Relaxed structures: Sr3Ti2SnO9

Biaxial strain was applied to Sr3Ti2SnO9 in the (001) plane. Positive strain is tensile. The atoms and the rest of the lattice relaxed, so that the only stress is the imposed one.

Sr3Ti2SnO9 (P4/mmm), +1.5% biaxial strain in the (001) plane, relaxed in PBE (VASP):
{"group": "P4/mmm", "cell": {"a": 4.066, "c": 11.871}, "sites": [["O", "1d", 0.5, 0.5, 0.5], ["O", "2f", 0, 0.5, 0], ["O", "2h", 0.5, 0.5, 0.1746], ["O", "4i", 0, 0.5, 0.3374], ["Sn", "1c", 0.5, 0.5, 0], ["Sr", "1b", 0, 0, 0.5], ["Sr", "2g", 0, 0, 0.1758], ["Ti", "2h", 0.5, 0.5, 0.3368]]}

Sr3Ti2SnO9 (P4/mmm), +3% biaxial strain in the (001) plane, relaxed in PBE (VASP):
{"group": "P4/mmm", "cell": {"a": 4.126, "c": 11.779}, "sites": [["O", "1d", 0.5, 0.5, 0.5], ["O", "2f", 0, 0.5, 0], ["O", "2h", 0.5, 0.5, 0.1746], ["O", "4i", 0, 0.5, 0.3375], ["Sn", "1c", 0.5, 0.5, 0], ["Sr", "1b", 0, 0, 0.5], ["Sr", "2g", 0, 0, 0.1758], ["Ti", "2h", 0.5, 0.5, 0.3368]]}

Sr3Ti2SnO9 (P4/mmm), +4.5% biaxial strain in the (001) plane, relaxed in PBE (VASP):
{"group": "P4/mmm", "cell": {"a": 4.186, "c": 11.698}, "sites": [["O", "1d", 0.5, 0.5, 0.5], ["O", "2f", 0, 0.5, 0], ["O", "2h", 0.5, 0.5, 0.1746], ["O", "4i", 0, 0.5, 0.3374], ["Sn", "1c", 0.5, 0.5, 0], ["Sr", "1b", 0, 0, 0.5], ["Sr", "2g", 0, 0, 0.1757], ["Ti", "2h", 0.5, 0.5, 0.3368]]}

Sr3Ti2SnO9 (P4/mmm), +4.5% biaxial strain in the (001) plane, relaxed in r2SCAN (VASP):
{"group": "P4/mmm", "cell": {"a": 4.149, "c": 11.607}, "sites": [["O", "1d", 0.5, 0.5, 0.5], ["O", "2f", 0, 0.5, 0], ["O", "2h", 0.5, 0.5, 0.1736], ["O", "4i", 0, 0.5, 0.337], ["Sn", "1c", 0.5, 0.5, 0], ["Sr", "1b", 0, 0, 0.5], ["Sr", "2g", 0, 0, 0.1746], ["Ti", "2h", 0.5, 0.5, 0.3364]]}

Sr3Ti2SnO9 (P4/mmm), +4.5% biaxial strain in the (001) plane, other dimensions held, relaxed in PBE (VASP):
{"group": "P4/mmm", "cell": {"a": 4.186, "c": 11.973}, "sites": [["O", "1d", 0.5, 0.5, 0.5], ["O", "2f", 0, 0.5, 0], ["O", "2h", 0.5, 0.5, 0.1752], ["O", "4i", 0, 0.5, 0.3376], ["Sn", "1c", 0.5, 0.5, 0], ["Sr", "1b", 0, 0, 0.5], ["Sr", "2g", 0, 0, 0.1766], ["Ti", "2h", 0.5, 0.5, 0.337]]}
